Tetragonal WTaGe2Si2 from first principles

This crystal was derived from WMoGe2Si2 (P4/mmm; itself made from WMoSi4 by substitution) by replacing Mo by Ta.

Method
The geometry is from PBEsol (VASP, 500 eV cutoff) under symmetry constraints. Values from the machine-learned potential MACE-MPA-0 follow a separate relaxation.

Computing times, on virtual CPUs of a shared server
Method | k-points | One run
PBEsol (VASP) | 12×12×5 | not given
r2SCAN (GPAW) | 12×12×5 | 5.9 min on 2 CPUs
MACE-MPA-0 | n/a | under 1 s on 1 CPU
One run is the wall time to compute the 6-atom cell from scratch, at fixed geometry with those k-points, plus any analysis of its bands, orbitals and charges, which differs between methods.

The plasma energy is the unscreened one, from the bands' slopes on the Fermi surface, which was sampled on a fine grid of its own, and not on the k-mesh. It is not the plasmon's energy, which is shifted by transitions between bands. Among metals that have been measured, Drude fits to optical data mostly come within 10% of such values for simple and noble metals. They are up to about 40% lower for transition metals and their compounds, and lower still for strongly correlated ones. The mean over directions is a root mean square, and can be far from the value in any one direction: here the values in the basal plane and along c differ by a factor of up to 1.7. Spin-orbit coupling can matter with Ta and W: in tests on metals with 5d elements, it lowered the plasma energy by 5% typically and 17% at most. The product ρλ of resistivity and mean free path follows from the Fermi surface alone, which was sampled on a fine grid of its own, and not on the k-mesh. It assumes one mean free path λ for all electrons, and gives neither ρ nor λ by itself. The smaller it is, the less resistivity a thin film's or wire's surfaces add. As a guide to real films it is rough: among metals that have been measured, fits to resistivity against thickness match it for some, and are larger for most, at times tenfold. The mean over directions is a harmonic one, and can be far from the value in any one direction: here the values in the basal plane and along c differ by a factor of up to 2.5. Spin-orbit coupling can matter with Ta and W: in tests on W and Pt, it raised ρλ by 10 to 25%.

Properties
Property | Method and value
Formation energy (eV/atom) | PBEsol gives −0.310, MACE-MPA-0 gives −0.173
Volume per atom (Å³) | PBEsol gives 14.59, MACE-MPA-0 gives 14.83
Drude plasma energy (mean over directions), in eV | PBEsol gives 3.93
Resistivity times mean free path, ρλ (mean over directions), in 10⁻¹⁶ Ω m² | PBEsol gives 21.7

It has no band gap in PBEsol, and the states at the Fermi level are mainly W d and Ta d.

Stability
At 0 K, PBEsol in the program GPAW finds no imaginary vibration at the zone centre.

Structure
The crystal is tetragonal, P4/mmm (No. 123), with a = 3.274 Å, c = 8.165 Å. Its sites are Si 2g (0, 0, 0.342); Ge 2h (1/2, 1/2, 0.172); Ta 1a (0, 0, 0); W 1d (1/2, 1/2, 1/2).